Relaxed structures: MgCrO4

Films of MgCrO4 with (110) faces were cut to different thicknesses. Each has the bulk's composition, and bare surfaces. The in-plane lattice was held at the bulk's, and all atoms relaxed.

The (110) surface of MgCrO4 (I41/amd), 4.7 Å film, relaxed in r2SCAN (VASP) (doubtful):
12
Lattice="5.6056 0.0188 0 -2.2719 5.1246 0 0 0 17.2015" pbc="T T F"
O 4.17 1.221 6.441
O -0.837 3.922 6.441
Cr -1.136 2.562 7.347
Mg 2.803 0.009 7.492
O 0.254 2.477 8.272
O 3.08 2.666 8.272
O 4.216 0.104 8.93
O -0.882 5.04 8.93
Mg 1.667 2.572 9.71
Cr 0 0 9.854
O 0.299 1.36 10.76
O 3.034 3.784 10.76

The (110) surface of MgCrO4 (I41/amd), 4.7 Å film, relaxed in PBEsol (VASP) (doubtful):
12
Lattice="5.5959 0.0012 0 -2.2841 5.1086 0 0 0 17.2015" pbc="T T F"
O 4.171 1.205 6.442
O -0.86 3.905 6.442
Cr -1.142 2.554 7.348
Mg 2.798 0.001 7.496
O 0.24 2.474 8.269
O 3.072 2.635 8.269
O 4.214 0.081 8.932
O -0.902 5.029 8.932
Mg 1.656 2.555 9.706
Cr 0 0 9.854
O 0.282 1.351 10.759
O 3.029 3.759 10.759

The (110) surface of MgCrO4 (I41/amd), 7.0 Å film, relaxed in r2SCAN (VASP) (doubtful):
18
Lattice="5.6056 0.0188 0 -2.2719 5.1246 0 0 0 19.5496" pbc="T T F"
O 4.255 1.187 6.47
O -0.922 3.956 6.47
Cr -1.136 2.562 7.355
Mg 2.803 0.009 7.48
O 3.113 2.534 8.315
O 0.22 2.609 8.315
O 1.345 0.306 8.853
O 1.988 4.838 8.853
Cr 0 0 9.775
Mg 1.667 2.572 9.775
O -0.27 1.353 10.697
O 3.604 3.791 10.697
O 2.292 1.267 11.235
O 1.042 3.877 11.235
Mg -1.136 2.562 12.07
Cr 2.803 0.009 12.195
O 3.988 0.774 13.079
O -0.654 4.369 13.079

The (110) surface of MgCrO4 (I41/amd), 7.0 Å film, relaxed in PBEsol (VASP) (doubtful):
18
Lattice="5.5959 0.0012 0 -2.2841 5.1086 0 0 0 19.5496" pbc="T T F"
O 4.243 1.173 6.47
O -0.931 3.937 6.47
Cr -1.142 2.554 7.355
Mg 2.798 0.001 7.48
O 3.105 2.523 8.31
O 0.206 2.587 8.31
O 1.337 0.302 8.855
O 1.974 4.807 8.855
Cr 0 0 9.775
Mg 1.656 2.555 9.775
O -0.27 1.344 10.694
O 3.582 3.765 10.694
O 2.277 1.245 11.24
O 1.035 3.865 11.24
Mg -1.142 2.554 12.07
Cr 2.798 0.001 12.195
O 3.974 0.758 13.08
O -0.662 4.352 13.08

The (110) surface of MgCrO4 (I41/amd), 9.4 Å film, relaxed in r2SCAN (VASP) (doubtful):
24
Lattice="5.6056 0.0188 0 -2.2719 5.1246 0 0 0 21.8978" pbc="T T F"
O 4.199 1.2 6.475
O -0.865 3.943 6.475
Cr -1.136 2.562 7.366
Mg 2.803 0.009 7.469
O 0.223 2.523 8.321
O 3.111 2.621 8.321
O 1.383 0.214 8.889
O 1.951 4.929 8.889
Cr 0 0 9.779
Mg 1.667 2.572 9.814
O -0.116 1.34 10.746
O 3.45 3.803 10.746
O 2.687 1.35 11.152
O 0.647 3.794 11.152
Cr 2.803 0.009 12.118
Mg -1.136 2.562 12.084
O 4.185 0.223 13.008
O -0.852 4.92 13.008
O 3.026 2.532 13.577
O 0.308 2.611 13.577
Mg 0 0 14.429
Cr 1.667 2.572 14.531
O 1.396 1.191 15.423
O 1.937 3.953 15.423

The (110) surface of MgCrO4 (I41/amd), 9.4 Å film, relaxed in PBEsol (VASP) (doubtful):
24
Lattice="5.5959 0.0012 0 -2.2841 5.1086 0 0 0 21.8978" pbc="T T F"
O 4.194 1.184 6.475
O -0.882 3.925 6.475
Cr -1.142 2.554 7.366
Mg 2.798 0.001 7.473
O 0.208 2.51 8.316
O 3.104 2.599 8.316
O 1.373 0.222 8.89
O 1.939 4.888 8.89
Cr 0 0 9.779
Mg 1.656 2.555 9.804
O -0.131 1.33 10.741
O 3.443 3.779 10.741
O 2.667 1.331 11.157
O 0.645 3.779 11.157
Cr 2.798 0.001 12.119
Mg -1.142 2.554 12.094
O 4.171 0.223 13.007
O -0.859 4.887 13.007
O 3.006 2.511 13.582
O 0.306 2.599 13.582
Mg 0 0 14.425
Cr 1.656 2.555 14.532
O 1.396 1.184 15.423
O 1.916 3.926 15.423
